Orthorhombic Y3LuZr2P6 from first principles

This crystal was derived from Y2ZrP3 (I4/mmm) by replacing 25% of the Y by Lu in an ordered pattern.

The DFT code relaxed the cell in r2SCAN, with the DFT code's soft PAW datasets, plane waves to 500 eV, Gaussian smearing of 0.1 eV. A copy was also relaxed with PBEsol and the machine-learned potential PET-OMat-S.

Computing times, on virtual CPUs of a shared AMD EPYC server
Method | k-points | One run
r2SCAN | 6×6×6 | 2 min on 1 CPU
PBEsol | 6×6×6 | 97 s on 1 CPU
r2SCAN+SOC | 6×6×6 | 2.2 min on 4 CPUs
PET-OMat-S | n/a | under 1 s on 1 CPU
One run is the wall time to compute the 12-atom cell from scratch, at fixed geometry with those k-points, plus any analysis of its bands, orbitals and charges, which differs between methods.

The formation energy's elemental references include orthorhombic P. The density of states is a broadened average over interpolated bands, and can be 20% or more from the value at the Fermi level itself.

The crystal is orthorhombic, Amm2 (No. 38), with a = 5.513 Å, b = 5.514 Å, c = 16.498 Å. Its sites are P 2a (0, 0, 0.5020), 2b (1/2, 0, 0.9998), 2a (0, 0, 0.8362), 2b (1/2, 0, 0.3384), 2b (1/2, 0, 0.6618), 2a (0, 0, 0.1617); Lu 2a (0, 0, 0.6667); Y 2b (1/2, 0, 0.1666), 2b (1/2, 0, 0.8329), 2a (0, 0, 0.3337); Zr 2a (0, 0, 0.9999), 2b (1/2, 0, 0.5001).

At 0 K, r2SCAN finds no imaginary vibration at the zone centre. Its r2SCAN energy of mixing from Y2ZrP3 and Lu2ZrP3 in the I4/mmm structure is +4 meV/atom.

Property | r2SCAN | PBEsol | PET-OMat-S
Formation energy (eV/atom) | −1.733 | −1.579 | −1.534
Volume per atom (Å³) | 20.90 | 20.12 | 20.87
Bulk modulus (GPa) | n/a | 110 | 97
Density of states within 0.4 eV of E_F (states/eV per atom) | 0.26 | 0.27 | n/a
Shear modulus (GPa) | n/a | 74 | 63
Debye temperature from elasticity (K) | n/a | 440 | 412

It has no band gap in r2SCAN, and the states at the Fermi level are mainly Zr d and Y d.